Crystal record: Sc4In2N (I4/mmm)

Sc4In2N was modelled from Sc4In2O (I4/mmm) by replacing O by N.

How was it computed?
We optimised the atoms and lattice with plane-wave r2SCAN in our DFT code, keeping the symmetry. We then ran the hybrid HSE06 (our DFT code) on the result. For comparison we relaxed it with PBEsol (our DFT code) and the machine-learned potential MACE-MPA-0.

Computing times, on virtual CPUs of a shared AMD EPYC server
Method | k-points | One run
r2SCAN (our DFT code) | 9×9×9 | 50 s on 1 CPU
r2SCAN (VASP) | 9×9×9 | not given
PBEsol (our DFT code) | 9×9×9 | 32 s on 1 CPU
r2SCAN+rVV10 (our DFT code) | 9×9×9 | 49 s on 2 CPUs
HSE06 (our DFT code) | 7×7×7 | 38 s on 6 CPUs
MACE-MPA-0 | n/a | under 1 s on 1 CPU
One run is the wall time to compute the 7-atom cell from scratch, at fixed geometry with those k-points, plus any analysis of its bands, orbitals and charges, which differs between methods.

A machine-learned potential finds that this structure, once disturbed, distorts and gains at least 80 meV per atom. HSE06 tends to make a metal's bands too wide and its moments too large, so a GGA is often nearer to measurement. The density of states is a broadened average over interpolated bands, and can be 20% or more from the value at the Fermi level itself.

What does the calculation predict?
Formation energy (eV/atom): r2SCAN gives −0.949, PBEsol gives −0.868, MACE-MPA-0 gives −0.808
Volume per atom (Å³): r2SCAN gives 20.64, PBEsol gives 20.05, MACE-MPA-0 gives 20.76
Density of states at E_F (states/eV per atom): r2SCAN gives 0.61, HSE06 gives 0.46, PBEsol gives 0.70
Highest phonon at Γ (cm⁻¹): PBEsol gives 491, MACE-MPA-0 gives 404

It has no band gap in r2SCAN, and the states at the Fermi level are mainly Sc d and In p. It has none in HSE06 either.

What is known of its stability?
At 0 K, PBEsol finds almost no stiffness against one strain.

Where are the atoms?
The crystal is tetragonal (I4/mmm). Its primitive cell in POSCAR format:
Sc4In2N
1.0
0 -4.3907 0
-4.3907 0 0
2.1954 -2.1954 -7.494
N Sc In
1 4 2
Direct
0 0 0
0.5 0 0
0 0.5 0
0.1567 0.8433 0.6865
0.8433 0.1567 0.3135
0.3591 0.6409 0.2818
0.6409 0.3591 0.7182